Crystal record: Sr2Ti2Ir4Ga (C2/m)

Sr2Ti2Ir4Ga was derived from Sr2Zr2Ir4Ga (C2/m; itself made from Y4Co4Ga by substitution) by replacing Zr by Ti.

Structure relaxed by PBE in the program VASP.

Computing times, on virtual CPUs of a shared server
Method | k-points | One run
PBE (VASP) | 8×8×4 | 4.2 min on 4 CPUs
One run is the wall time to compute the 9-atom cell from scratch, at fixed geometry with those k-points, plus any analysis of its bands, orbitals and charges, which differs between methods.

An atom moved by 1.1 Å as the cell relaxed, so its bonds may not be those that it was built with. The cell's proportions changed by 43% as it relaxed. The density of states is a broadened average over interpolated bands, and can be 20% or more from the value at the Fermi level itself.

The crystal is monoclinic (C2/m). Its primitive cell in JSON:
{"lattice_angstrom": [[5.8444, -2.0598, -0.9687], [5.8444, 2.0598, -0.9687], [-4.5966, 0.0, 8.8327]], "species": ["Ga", "Sr", "Sr", "Ti", "Ti", "Ir", "Ir", "Ir", "Ir"], "fractional": [[0.5, 0.5, 0.5], [0.3149, 0.3149, 0.7207], [0.6851, 0.6851, 0.2793], [0.6534, 0.6534, 0.863], [0.3466, 0.3466, 0.137], [0.0251, 0.0251, 0.6581], [0.9749, 0.9749, 0.3419], [0.9172, 0.9172, 0.0411], [0.0828, 0.0828, 0.9589]]}

Property | PBE
Formation energy (eV/atom) | −0.560
Volume per atom (Å³) | 21.59
Density of states at E_F (states/eV per atom) | 0.60

It has no band gap in PBE, and the states at the Fermi level are mainly Ir d and Ti d. The machine-learned potential PET-MAD-S 1.6 has no result, as it relaxes the crystal to another structure.